Tetragonal SrCaHfNbO6 from first principles

SrCaHfNbO6 was modelled from Sr2HfRuO6 (I4/m; itself made from SrRuO3 by substitution) by replacing 50% of the Sr by Ca in an ordered pattern, then replacing Ru by Ir, then replacing Ir by Nb.

PBEsol: plane-wave DFT (VASP), gave the structure
MACE-MPA-0: machine-learned potential, relaxed for itself

Computing times, on virtual CPUs of a shared server
Method | k-points | One run
PBEsol (VASP) | 8×8×8 | 3.2 min on 2 CPUs
MACE-MPA-0 | n/a | under 1 s on 1 CPU
One run is the wall time to compute the 10-atom cell from scratch, at fixed geometry with those k-points, plus any analysis of its bands, orbitals and charges, which differs between methods.

A machine-learned potential finds that this structure, once disturbed, distorts and gains at least 16 meV per atom. The density of states is a broadened average over interpolated bands, and can be 20% or more from the value at the Fermi level itself.

Property | PBEsol | MACE-MPA-0
Formation energy (eV/atom) | −3.175 | −3.179
Volume per atom (Å³) | 12.81 | 13.38
Density of states at E_F (states/eV per atom) | 0.27 | n/a

It has no band gap in PBEsol, and the states at the Fermi level are mainly Nb d.

At 0 K, MACE-MPA-0 finds it unstable, with imaginary vibration at the zone centre (down to 114i cm⁻¹).

data_SrCaHfNbO6
_symmetry_space_group_name_H-M 'I-4'
_symmetry_Int_Tables_number 82
_cell_length_a 5.607
_cell_length_b 5.607
_cell_length_c 8.147
_cell_angle_alpha 90
_cell_angle_beta 90
_cell_angle_gamma 90
loop_
_atom_site_label
_atom_site_fract_x
_atom_site_fract_y
_atom_site_fract_z
O1 0.1872 0.6934 0.0084
O2 0 0 0.2477
Ca1 0 0.5 0.25
Sr1 0.5 0 0.25
Nb1 0 0 0
Hf1 0 0 0.5